Relaxed structures: CuCl2

The amount of Au in CuCl2 was varied, by putting it in place of one Cu atom in cells of 36, 18 and 12 atoms. In each cell the atoms and the lattice relaxed.

CuCl2 (C2/m), spin-polarized, relaxed in PBE+D3(BJ) (VASP):
{"group": "C2/m", "cell": {"a": 6.835, "b": 3.316, "c": 6.537, "beta": 119.31}, "sites": [["Cl", "4i", 0.2255, 0.5, 0.2397], ["Cu", "2a", 0, 0, 0]]}

Au substituting for Cu in CuCl2 (C2/m), 16.7% Au, spin-polarized, relaxed in PBE+D3(BJ) (VASP):
18
Lattice="-0.0236 5.0121 -5.6684 -0.0383 -5.0153 -5.671 -7.0332 3.3327 0.1014" pbc="T T T"
Cl -0.826 -3.308 -7.058
Cl -0.874 0.003 -7.078
Cl -4.187 -1.685 -7.036
Cl -0.838 3.305 -7.043
Cl -4.392 5.013 -6.95
Cl -4.4 1.663 -6.936
Cu -3.439 -0.006 -5.681
Cu -0.05 1.564 -5.655
Cu -7.045 1.765 -5.583
Cu -3.656 3.336 -5.557
Cl -2.703 -1.684 -4.288
Cl -2.695 1.667 -4.302
Cl -6.258 0.024 -4.195
Cl -6.221 3.326 -4.16
Cl -2.908 5.014 -4.202
Cl -6.269 6.638 -4.18
Au 0 0 0
Cu -3.517 1.666 0.051

Au substituting for Cu in CuCl2 (C2/m), 25% Au, spin-polarized, relaxed in PBE+D3(BJ) (VASP):
{"group": "C2/m", "cell": {"a": 13.326, "b": 6.722, "c": 7.116, "beta": 121.7}, "sites": [["Au", "2a", 0, 0, 0], ["Cl", "4i", 0.1164, 0.5, 0.4954], ["Cl", "4i", 0.1249, 0, 0.5326], ["Cl", "8j", 0.1254, 0.2545, 0.0113], ["Cu", "2b", 0, 0.5, 0], ["Cu", "4h", 0, 0.2504, 0.5]]}

Au substituting for Cu in CuCl2 (C2/m), 25% Au, spin-polarized, relaxed in r2SCAN+rVV10 (VASP):
{"group": "C2/m", "cell": {"a": 13.307, "b": 6.69, "c": 6.973, "beta": 120.86}, "sites": [["Au", "2a", 0, 0, 0], ["Cl", "4i", 0.1166, 0.5, 0.7333], ["Cl", "4i", 0.124, 0, 0.7127], ["Cl", "8j", 0.1231, 0.2593, 0.2396], ["Cu", "2b", 0, 0.5, 0], ["Cu", "4h", 0, 0.2503, 0.5]]}
